Relaxed structures: Cd2SnGeAs4

In Cd2SnGeAs4, every Cd atom was replaced by Zn or Hg. Each began in the structure of Cd2SnGeAs4, and the atoms and the lattice relaxed within its symmetry.

Cd2SnGeAs4 (I-4), relaxed in r2SCAN (our DFT code):
{"group": "I-4", "cell": {"a": 6.059, "c": 11.677}, "sites": [["As", "8g", 0.2333, 0.2639, 0.3695], ["Cd", "2a", 0, 0, 0], ["Cd", "2d", 0, 0.5, 0.75], ["Ge", "2c", 0, 0.5, 0.25], ["Sn", "2b", 0, 0, 0.5]]}

Cd2SnGeAs4 (I-4), relaxed in PBEsol (our DFT code):
{"group": "I-4", "cell": {"a": 6.02, "c": 11.67}, "sites": [["As", "8g", 0.2363, 0.7367, 0.1305], ["Cd", "2a", 0, 0, 0], ["Cd", "2d", 0, 0.5, 0.75], ["Ge", "2c", 0, 0.5, 0.25], ["Sn", "2b", 0, 0, 0.5]]}

Cd2SnGeAs4 (I-4), relaxed in LDA (VASP):
{"group": "I-4", "cell": {"a": 5.973, "c": 11.623}, "sites": [["As", "8g", 0.2366, 0.7386, 0.1304], ["Cd", "2a", 0, 0, 0], ["Cd", "2d", 0, 0.5, 0.75], ["Ge", "2c", 0, 0.5, 0.25], ["Sn", "2b", 0, 0, 0.5]]}

Cd2SnGeAs4 (I-4), relaxed in r2SCAN+D3(BJ)-ATM (our DFT code):
{"group": "I-4", "cell": {"a": 6.034, "c": 11.626}, "sites": [["As", "8g", 0.2335, 0.2639, 0.3695], ["Cd", "2a", 0, 0, 0], ["Cd", "2d", 0, 0.5, 0.75], ["Ge", "2c", 0, 0.5, 0.25], ["Sn", "2b", 0, 0, 0.5]]}

Zn2SnGeAs4 (I-4), relaxed in r2SCAN (our DFT code):
{"group": "I-4", "cell": {"a": 5.768, "c": 11.493}, "sites": [["As", "8g", 0.236, 0.7608, 0.1302], ["Ge", "2c", 0, 0.5, 0.25], ["Sn", "2b", 0, 0, 0.5], ["Zn", "2a", 0, 0, 0], ["Zn", "2d", 0, 0.5, 0.75]]}

Zn2SnGeAs4 (I-4), relaxed in LDA (VASP):
{"group": "I-4", "cell": {"a": 5.706, "c": 11.402}, "sites": [["As", "8g", 0.2347, 0.2363, 0.8699], ["Ge", "2c", 0, 0.5, 0.25], ["Sn", "2b", 0, 0, 0.5], ["Zn", "2a", 0, 0, 0], ["Zn", "2d", 0, 0.5, 0.75]]}

Hg2SnGeAs4 (I-4), relaxed in LDA (VASP):
{"group": "I-4", "cell": {"a": 5.981, "c": 11.689}, "sites": [["As", "8g", 0.2367, 0.7389, 0.1304], ["Ge", "2c", 0, 0.5, 0.25], ["Hg", "2a", 0, 0, 0], ["Hg", "2d", 0, 0.5, 0.75], ["Sn", "2b", 0, 0, 0.5]]}

Hg2SnGeAs4 (I-4), relaxed in r2SCAN+D3(BJ)-ATM (our DFT code):
{"group": "I-4", "cell": {"a": 6.034, "c": 11.691}, "sites": [["As", "8g", 0.2347, 0.2639, 0.3694], ["Ge", "2c", 0, 0.5, 0.25], ["Hg", "2a", 0, 0, 0], ["Hg", "2d", 0, 0.5, 0.75], ["Sn", "2b", 0, 0, 0.5]]}

Hg2SnGeAs4 (I-4), held on the lattice of Cd2SnGeAs4, relaxed in r2SCAN (our DFT code):
{"group": "I-4", "cell": {"a": 6.059, "c": 11.678}, "sites": [["As", "8g", 0.2345, 0.2639, 0.3694], ["Ge", "2c", 0, 0.5, 0.25], ["Hg", "2a", 0, 0, 0], ["Hg", "2d", 0, 0.5, 0.75], ["Sn", "2b", 0, 0, 0.5]]}

Hg2SnGeAs4 (I-4), held on the lattice of Cd2SnGeAs4, relaxed in PBEsol (our DFT code):
{"group": "I-4", "cell": {"a": 6.02, "c": 11.67}, "sites": [["As", "8g", 0.2364, 0.7378, 0.1306], ["Ge", "2c", 0, 0.5, 0.25], ["Hg", "2a", 0, 0, 0], ["Hg", "2d", 0, 0.5, 0.75], ["Sn", "2b", 0, 0, 0.5]]}

Hg2SnGeAs4 (I-4), held on the lattice of Cd2SnGeAs4, relaxed in LDA (VASP):
{"group": "I-4", "cell": {"a": 5.973, "c": 11.622}, "sites": [["As", "8g", 0.2367, 0.7389, 0.1305], ["Ge", "2c", 0, 0.5, 0.25], ["Hg", "2a", 0, 0, 0], ["Hg", "2d", 0, 0.5, 0.75], ["Sn", "2b", 0, 0, 0.5]]}
